Tetragonal HfNb2N3 from first principles

The starting structure is that of NbN (Fm-3m), with 1/3 of the Nb replaced by Hf in one ordered arrangement.

We optimised the atoms and lattice with plane-wave r2SCAN in VASP, keeping the symmetry. For comparison we relaxed it with PBEsol (VASP) and the machine-learned potential PET-OMAD-S.

Computing times, on virtual CPUs of a shared server
Method | k-points | One run
r2SCAN (VASP) | 11×11×3 | not given
r2SCAN (GPAW) | 11×11×3 | 7.5 min on 8 CPUs
PBEsol (VASP) | 11×11×3 | not given
SCAN (VASP) | 11×11×3 | not given
PET-OMAD-S | n/a | under 1 s on 1 CPU
One run is the wall time to compute the 12-atom cell from scratch, at fixed geometry with those k-points, plus any analysis of its bands, orbitals and charges, which differs between methods.

A machine-learned potential finds that this structure, once disturbed, distorts and gains at least 30 meV per atom. The density of states is a broadened average over interpolated bands, and can be 20% or more from the value at the Fermi level itself. The k-mesh alone can make changes of about 3% in the density of states, so its trend here is hardly resolved.

Property | Method and value
Formation energy (eV/atom) | r2SCAN gives −1.442, PBEsol gives −1.470, PET-OMAD-S gives −1.439
Volume per atom (Å³) | r2SCAN gives 11.00, PBEsol gives 10.78, PET-OMAD-S gives 10.83
Bulk modulus (GPa) | PET-OMAD-S gives 278
Density of states within 0.4 eV of E_F (states/eV per atom) | r2SCAN gives 0.44, PBEsol gives 0.44

It has no band gap in r2SCAN, and the states at the Fermi level are mainly Nb d.

At 0 K, PET-OMAD-S finds it unstable, with imaginary vibration at the zone centre (down to 92i cm⁻¹).

data_HfNb2N3
_symmetry_space_group_name_H-M 'P4/mmm'
_symmetry_Int_Tables_number 123
_cell_length_a 3.139
_cell_length_b 3.139
_cell_length_c 13.405
_cell_angle_alpha 90
_cell_angle_beta 90
_cell_angle_gamma 90
loop_
_atom_site_label
_atom_site_fract_x
_atom_site_fract_y
_atom_site_fract_z
N1 0 0 0.3295
N2 0.5 0.5 0.1682
N3 0 0 0
N4 0.5 0.5 0.5
Nb1 0 0 0.1597
Nb2 0.5 0.5 0
Nb3 0 0 0.5
Hf1 0.5 0.5 0.3355